Crystal record: Pr2ZnTiO6 (Fm-3m)

This crystal was derived from La2CoTiO6 (Fm-3m) by replacing La by Pr, then replacing Co by Zn.

Method
PBEsol: plane-wave DFT (our DFT code), gave the structure
PBEsol+U: plane-wave DFT (VASP; U = 4.2 eV on Ti d, U = 4.5 eV on Mn d, U = 5 eV on Co d, U = 6.4 eV on Ni d, U = 7.5 eV on Zn d, U = 6 eV on Pr f), at the PBEsol geometry

Computing times, on virtual CPUs of a shared Intel Xeon (Granite Rapids) server
Method | k-points | One run
PBEsol (our DFT code) | 7×7×7 | 86 s on 1 CPU
PBEsol+U (VASP) | 7×7×7 | not given
r2SCAN (our DFT code) | 7×7×7 | 3.3 min on 1 CPU
One run is the wall time to compute the 10-atom cell from scratch, at fixed geometry with those k-points, plus any analysis of its bands, orbitals and charges, which differs between methods.

A machine-learned potential finds that this structure, once disturbed, distorts and gains at least 155 meV per atom. The density of states is a broadened average over interpolated bands, and can be 20% or more from the value at the Fermi level itself. PBEsol often misses the gap of magnetic compounds like this one. PBEsol: Without U the 4f levels lie too near the Fermi level. PBEsol+U: An open 4f shell can settle in one of several states. Bulk Pr2ZnTiO6 was computed with parallel spins. At its relaxed geometry under PBEsol, the lower of two antiparallel starts ends about 25 meV per magnetic atom higher, and no other order was tried.

Structure
The crystal is cubic (Fm-3m). Its primitive cell in POSCAR format:
Pr2ZnTiO6
1.0
0 3.8762 3.8762
3.8762 0 3.8762
3.8762 3.8762 0
O Ti Zn Pr
6 1 1 2
Direct
0.2452 0.7548 0.2452
0.2452 0.7548 0.7548
0.7548 0.2452 0.7548
0.7548 0.2452 0.2452
0.7548 0.7548 0.2452
0.2452 0.2452 0.7548
0 0 0
0.5 0.5 0.5
0.75 0.75 0.75
0.25 0.25 0.25

Stability
At 0 K, the machine-learned potential PET-OMat-S finds it unstable, with imaginary vibration at the zone centre (down to 265i cm⁻¹).

Properties
Property | Method and value
Formation energy (eV/atom) | PBEsol gives −2.806
Spin moment per atom (μB) | PBEsol gives 0.40, PBEsol+U gives 0.40
Volume per atom (Å³) | PBEsol gives 11.65
Density of states at E_F (states/eV per atom) | PBEsol gives 2.45, PBEsol+U gives 2.08

It has no band gap in PBEsol, and the states at the Fermi level are mainly Pr f.